Relaxed structures: Zr3Pd2In

In Zr3Pd2In, one In atom in 4 was replaced by Ag, Cd or Pb. All runs used one cell of 24 atoms, in which the atoms and the lattice relaxed.

Zr3Pd2In (P4/mmm), relaxed in r2SCAN (doubtful: the k-mesh, or the interpolation on it, may be too coarse):
{"group": "P4/mmm", "cell": {"a": 3.128, "c": 11.975}, "sites": [["In", "1d", 0.5, 0.5, 0.5], ["Pd", "2h", 0.5, 0.5, 0.1534], ["Zr", "1a", 0, 0, 0], ["Zr", "2g", 0, 0, 0.313]]}

Zr3Pd2In (P4/mmm), relaxed in PBEsol (doubtful: the k-mesh, or the interpolation on it, may be too coarse):
{"group": "P4/mmm", "cell": {"a": 3.077, "c": 11.988}, "sites": [["In", "1d", 0.5, 0.5, 0.5], ["Pd", "2h", 0.5, 0.5, 0.1568], ["Zr", "1a", 0, 0, 0], ["Zr", "2g", 0, 0, 0.3136]]}

Zr3Pd2In (P4/mmm), relaxed in HISS (doubtful: it relaxed to a cell whose proportions differ from the given one's by over 8%):
{"group": "P4/mmm", "cell": {"a": 3.231, "c": 11.388}, "sites": [["In", "1d", 0.5, 0.5, 0.5], ["Pd", "2h", 0.5, 0.5, 0.1392], ["Zr", "1a", 0, 0, 0], ["Zr", "2g", 0, 0, 0.31]]}

Zr3Pd2In (P4/mmm), relaxed in HSE06 (doubtful: it relaxed to a cell whose proportions differ from the given one's by over 8%):
{"group": "P4/mmm", "cell": {"a": 3.229, "c": 11.389}, "sites": [["In", "1d", 0.5, 0.5, 0.5], ["Pd", "2h", 0.5, 0.5, 0.1405], ["Zr", "1a", 0, 0, 0], ["Zr", "2g", 0, 0, 0.3099]]}

Ag substituting for In in Zr3Pd2In (P4/mmm), 1 in 4, relaxed in r2SCAN (doubtful: the k-mesh, or the interpolation on it, may be too coarse):
{"group": "I4/mmm", "cell": {"a": 6.251, "c": 23.79}, "sites": [["Ag", "2b", 0, 0, 0.5], ["In", "2a", 0, 0, 0], ["In", "4c", 0, 0.5, 0], ["Pd", "4e", 0, 0, 0.1722], ["Pd", "4e", 0, 0, 0.3277], ["Pd", "8g", 0, 0.5, 0.1728], ["Zr", "8f", 0.25, 0.25, 0.25], ["Zr", "16m", 0.2494, 0.2494, 0.4078]]}

Ag substituting for In in Zr3Pd2In (P4/mmm), 1 in 4, relaxed in PBEsol (doubtful: the k-mesh, or the interpolation on it, may be too coarse):
{"group": "I4/mmm", "cell": {"a": 6.142, "c": 23.864}, "sites": [["Ag", "2b", 0, 0, 0.5], ["In", "2a", 0, 0, 0], ["In", "4c", 0, 0.5, 0], ["Pd", "4e", 0, 0, 0.1708], ["Pd", "4e", 0, 0, 0.3288], ["Pd", "8g", 0, 0.5, 0.1713], ["Zr", "8f", 0.25, 0.25, 0.25], ["Zr", "16m", 0.2495, 0.2495, 0.4079]]}

Ag substituting for In in Zr3Pd2In (P4/mmm), 1 in 4, relaxed in HISS (doubtful: it relaxed to a cell whose proportions differ from the given one's by over 8%):
{"group": "I4/mmm", "cell": {"a": 6.482, "c": 22.48}, "sites": [["Ag", "2b", 0, 0, 0.5], ["In", "2a", 0, 0, 0], ["In", "4c", 0, 0.5, 0], ["Pd", "4e", 0, 0, 0.1783], ["Pd", "4e", 0, 0, 0.3229], ["Pd", "8g", 0, 0.5, 0.1802], ["Zr", "8f", 0.25, 0.25, 0.25], ["Zr", "16m", 0.2491, 0.2491, 0.4059]]}

Ag substituting for In in Zr3Pd2In (P4/mmm), 1 in 4, relaxed in HSE06 (doubtful: the cell's symmetry or starting geometry may have kept it from a lower structure):
{"group": "I4/mmm", "cell": {"a": 6.282, "c": 23.569}, "sites": [["Ag", "2b", 0, 0, 0.5], ["In", "2a", 0, 0, 0], ["In", "4c", 0, 0.5, 0], ["Pd", "4e", 0, 0, 0.1736], ["Pd", "4e", 0, 0, 0.3265], ["Pd", "8g", 0, 0.5, 0.1744], ["Zr", "8f", 0.25, 0.25, 0.25], ["Zr", "16m", 0.2494, 0.2494, 0.4077]]}

Cd substituting for In in Zr3Pd2In (P4/mmm), 1 in 4, relaxed in r2SCAN (doubtful: the k-mesh, or the interpolation on it, may be too coarse):
{"group": "I4/mmm", "cell": {"a": 6.256, "c": 23.906}, "sites": [["Cd", "2b", 0, 0, 0.5], ["In", "2a", 0, 0, 0], ["In", "4c", 0, 0.5, 0], ["Pd", "4e", 0, 0, 0.1729], ["Pd", "4e", 0, 0, 0.3268], ["Pd", "8g", 0, 0.5, 0.1731], ["Zr", "8f", 0.25, 0.25, 0.25], ["Zr", "16m", 0.2497, 0.2497, 0.4069]]}

Cd substituting for In in Zr3Pd2In (P4/mmm), 1 in 4, relaxed in PBEsol (doubtful: the k-mesh, or the interpolation on it, may be too coarse):
{"group": "I4/mmm", "cell": {"a": 6.155, "c": 23.912}, "sites": [["Cd", "2b", 0, 0, 0.5], ["In", "2a", 0, 0, 0], ["In", "4c", 0, 0.5, 0], ["Pd", "4e", 0, 0, 0.1713], ["Pd", "4e", 0, 0, 0.3283], ["Pd", "8g", 0, 0.5, 0.1716], ["Zr", "8f", 0.25, 0.25, 0.25], ["Zr", "16m", 0.2497, 0.2497, 0.4071]]}

Cd substituting for In in Zr3Pd2In (P4/mmm), 1 in 4, relaxed in HISS (doubtful: it relaxed to a cell whose proportions differ from the given one's by over 8%):
{"group": "I4/mmm", "cell": {"a": 6.473, "c": 22.683}, "sites": [["Cd", "2b", 0, 0, 0.5], ["In", "2a", 0, 0, 0], ["In", "4c", 0, 0.5, 0], ["Pd", "4e", 0, 0, 0.1797], ["Pd", "4e", 0, 0, 0.3198], ["Pd", "8g", 0, 0.5, 0.1802], ["Zr", "8f", 0.25, 0.25, 0.25], ["Zr", "16m", 0.2494, 0.2494, 0.405]]}

Cd substituting for In in Zr3Pd2In (P4/mmm), 1 in 4, relaxed in HSE06 (doubtful: it relaxed to a cell whose proportions differ from the given one's by over 8%):
{"group": "I4/mmm", "cell": {"a": 6.471, "c": 22.665}, "sites": [["Cd", "2b", 0, 0, 0.5], ["In", "2a", 0, 0, 0], ["In", "4c", 0, 0.5, 0], ["Pd", "4e", 0, 0, 0.1789], ["Pd", "4e", 0, 0, 0.3209], ["Pd", "8g", 0, 0.5, 0.1795], ["Zr", "8f", 0.25, 0.25, 0.25], ["Zr", "16m", 0.2495, 0.2495, 0.405]]}

Pb substituting for In in Zr3Pd2In (P4/mmm), 1 in 4, relaxed in r2SCAN (doubtful: the k-mesh, or the interpolation on it, may be too coarse):
{"group": "I4/mmm", "cell": {"a": 6.469, "c": 22.826}, "sites": [["In", "2a", 0, 0, 0], ["In", "4c", 0, 0.5, 0], ["Pb", "2b", 0, 0, 0.5], ["Pd", "4e", 0, 0, 0.1794], ["Pd", "4e", 0, 0, 0.3211], ["Pd", "8g", 0, 0.5, 0.1792], ["Zr", "8f", 0.25, 0.25, 0.25], ["Zr", "16m", 0.2487, 0.2487, 0.095]]}

Pb substituting for In in Zr3Pd2In (P4/mmm), 1 in 4, relaxed in PBEsol (doubtful: it relaxed to a cell whose proportions differ from the given one's by over 8%):
{"group": "I4/mmm", "cell": {"a": 6.172, "c": 23.986}, "sites": [["In", "2a", 0, 0, 0], ["In", "4c", 0, 0.5, 0], ["Pb", "2b", 0, 0, 0.5], ["Pd", "4e", 0, 0, 0.1722], ["Pd", "4e", 0, 0, 0.3286], ["Pd", "8g", 0, 0.5, 0.1722], ["Zr", "8f", 0.25, 0.25, 0.25], ["Zr", "16m", 0.2488, 0.2488, 0.0939]]}

Pb substituting for In in Zr3Pd2In (P4/mmm), 1 in 4, relaxed in HISS:
{"group": "I4/mmm", "cell": {"a": 6.472, "c": 22.788}, "sites": [["In", "2a", 0, 0, 0], ["In", "4c", 0, 0.5, 0], ["Pb", "2b", 0, 0, 0.5], ["Pd", "4e", 0, 0, 0.1812], ["Pd", "4e", 0, 0, 0.3195], ["Pd", "8g", 0, 0.5, 0.181], ["Zr", "8f", 0.25, 0.25, 0.25], ["Zr", "16m", 0.2487, 0.2487, 0.095]]}

Pb substituting for In in Zr3Pd2In (P4/mmm), 1 in 4, relaxed in HSE06:
{"group": "I4/mmm", "cell": {"a": 6.471, "c": 22.778}, "sites": [["In", "2a", 0, 0, 0], ["In", "4c", 0, 0.5, 0], ["Pb", "2b", 0, 0, 0.5], ["Pd", "4e", 0, 0, 0.1806], ["Pd", "4e", 0, 0, 0.3199], ["Pd", "8g", 0, 0.5, 0.1805], ["Zr", "8f", 0.25, 0.25, 0.25], ["Zr", "16m", 0.2488, 0.2488, 0.095]]}
